Relaxed structures: Al4Hf2C5

The amount of N in Al4Hf2C5 was varied, by putting it in place of one C atom (next to 6 Hf) in cells of 33 and 11 atoms. In each cell the atoms and the lattice relaxed.

Al4Hf2C5 (R-3m), relaxed in PBEsol (VASP):
{"group": "R-3m", "cell": {"a": 3.309, "c": 40.674}, "sites": [["Al", "6c", 0, 0, 0.0881], ["Al", "6c", 0, 0, 0.1894], ["C", "3a", 0, 0, 0], ["C", "6c", 0, 0, 0.1358], ["C", "6c", 0, 0, 0.2675], ["Hf", "6c", 0, 0, 0.3658]]}

Al4Hf2C5 (R-3m), relaxed in r2SCAN (VASP):
{"group": "R-3m", "cell": {"a": 3.315, "c": 40.764}, "sites": [["Al", "6c", 0, 0, 0.0886], ["Al", "6c", 0, 0, 0.1892], ["C", "3a", 0, 0, 0], ["C", "6c", 0, 0, 0.136], ["C", "6c", 0, 0, 0.2671], ["Hf", "6c", 0, 0, 0.366]]}

N substituting for C (next to 6 Hf) in Al4Hf2C5 (R-3m), 6.67% N, relaxed in PBEsol (VASP):
{"group": "C2/m", "cell": {"a": 5.719, "b": 9.905, "c": 13.683, "beta": 98.01}, "sites": [["Al", "4i", 0.0882, 0, 0.2647], ["Al", "4i", 0.1895, 0, 0.5682], ["Al", "8j", 0.0881, 0.3333, 0.2644], ["Al", "8j", 0.1894, 0.3333, 0.5683], ["C", "4g", 0, 0.3333, 0], ["C", "4i", 0.1358, 0, 0.4074], ["C", "4i", 0.2325, 0.5, 0.1965], ["C", "8j", 0.1357, 0.3333, 0.4072], ["C", "8j", 0.232, 0.1665, 0.1965], ["Hf", "4i", 0.1329, 0.5, 0.903], ["Hf", "8j", 0.135, 0.1674, 0.903], ["N", "2a", 0, 0, 0]]}

N substituting for C (next to 6 Hf) in Al4Hf2C5 (R-3m), 20% N, relaxed in PBEsol (VASP):
{"group": "C2/m", "cell": {"a": 5.7, "b": 3.291, "c": 13.627, "beta": 98.02}, "sites": [["Al", "4i", 0.088, 0, 0.2641], ["Al", "4i", 0.1896, 0, 0.5686], ["C", "4i", 0.1355, 0, 0.4067], ["C", "4i", 0.2315, 0.5, 0.1945], ["Hf", "4i", 0.1348, 0.5, 0.9046], ["N", "2a", 0, 0, 0]]}

N substituting for C (next to 6 Hf) in Al4Hf2C5 (R-3m), 20% N, relaxed in r2SCAN (VASP):
{"group": "R-3m", "cell": {"a": 3.295, "c": 40.551}, "sites": [["Al", "6c", 0, 0, 0.0885], ["Al", "6c", 0, 0, 0.1893], ["C", "6c", 0, 0, 0.1357], ["C", "6c", 0, 0, 0.2681], ["Hf", "6c", 0, 0, 0.3654], ["N", "3a", 0, 0, 0]]}
